Trigonal Y2SSe2 from first principles

Y2SSe2 was derived from Bi2SSe2 (R-3m) by replacing Bi by Y.

Method
The geometry is from HSE06+D3 (VASP, 450 eV cutoff) under symmetry constraints. Values from r2SCAN+D3(BJ) (our DFT code) and the machine-learned potential PET-OMAD-S+D3(BJ) follow a separate relaxation.

Computing times, on virtual CPUs of a shared AMD EPYC server
Method | k-points | One run
HSE06+D3 (VASP) | 4×4×4 | not given
r2SCAN+D3(BJ) (our DFT code) | 7×7×7 | 32 s on 1 CPU
r2SCAN (VASP) | 7×7×7 | not given
DD-RSH-CAM (our DFT code) | 4×4×4 | 50 s on 1 CPU
PET-OMAD-S+D3(BJ) | n/a | under 1 s on 1 CPU
One run is the wall time to compute the 5-atom cell from scratch, at fixed geometry with those k-points, plus any analysis of its bands, orbitals and charges, which differs between methods. One run of DD-RSH-CAM (our DFT code) leaves out the run for its permittivity. Semilocal runs correct the energies, forces and stresses of HSE06+D3 (VASP) for a coarse k-mesh, and a single run's time leaves them out.

The formation energy's elemental references include the S8 molecule. HSE06+D3 (VASP): In tests on layered crystals, this functional mostly had a layer's own lattice within 1%, but put the layers 2 to 3% too far apart. The HSE06+D3 k-mesh is coarse, which can put its gap about 0.05 eV off.

Properties
Property | Method and value
Band gap (eV) | HSE06+D3 gives 2.53, r2SCAN+D3(BJ) gives 1.99
Formation energy (eV/atom) | r2SCAN+D3(BJ) gives −2.212, PET-OMAD-S+D3(BJ) gives −1.945
Volume per atom (Å³) | HSE06+D3 gives 27.49, r2SCAN+D3(BJ) gives 27.07, PET-OMAD-S+D3(BJ) gives 24.56
Bulk modulus (GPa) | PET-OMAD-S+D3(BJ) gives 47
Harmonic-mean electron mass (m_e) | r2SCAN+D3(BJ) gives 0.614
Harmonic-mean hole mass (m_e) | r2SCAN+D3(BJ) gives 1.00

In HSE06+D3 the gap is indirect; the conduction edge is mainly Y d. Local-orbital LDA in the program CP2K disagrees on the band gap, giving 1.26 eV.

Stability
At 0 K, HSE06+D3 finds no imaginary vibration at the zone centre.

Structure
data_Y2SSe2
_symmetry_space_group_name_H-M 'R-3m'
_symmetry_Int_Tables_number 166
_cell_length_a 4.063
_cell_length_b 4.063
_cell_length_c 28.84
_cell_angle_alpha 90
_cell_angle_beta 90
_cell_angle_gamma 120
loop_
_atom_site_label
_atom_site_fract_x
_atom_site_fract_y
_atom_site_fract_z
S1 0 0 0
Se1 0 0 0.2243
Y1 0 0 0.3943